Relaxed structures: Pb2TiSnO6

In Pb2TiSnO6, every Ti atom was replaced by Zr, Nb or Hf. Each began in the structure of Pb2TiSnO6, and the atoms and the lattice relaxed within its symmetry.

Pb2HfSnO6 (Pmm2), unstable to distortion according to a learned potential, relaxed in PBE:
{"group": "Pmm2", "cell": {"a": 4.152, "b": 8.25, "c": 4.222}, "sites": [["Hf", "1c", 0.5, 0, 0.5548], ["O", "1a", 0, 0, 0.4939], ["O", "1b", 0, 0.5, 0.4881], ["O", "1c", 0.5, 0, 0.0281], ["O", "1d", 0.5, 0.5, 0.0312], ["O", "2h", 0.5, 0.252, 0.498], ["Pb", "2g", 0, 0.2526, 0.1195], ["Sn", "1d", 0.5, 0.5, 0.5493]]}

Pb2HfSnO6 (Pmm2), held on the lattice of Pb2TiSnO6, relaxed in PBE:
{"group": "Pmm2", "cell": {"a": 4.023, "b": 7.982, "c": 4.311}, "sites": [["Hf", "1c", 0.5, 0, 0.5709], ["O", "1a", 0, 0, 0.4861], ["O", "1b", 0, 0.5, 0.4848], ["O", "1c", 0.5, 0, 0.0295], ["O", "1d", 0.5, 0.5, 0.0319], ["O", "2h", 0.5, 0.2521, 0.4923], ["Pb", "2g", 0, 0.2526, 0.1142], ["Sn", "1d", 0.5, 0.5, 0.5642]]}
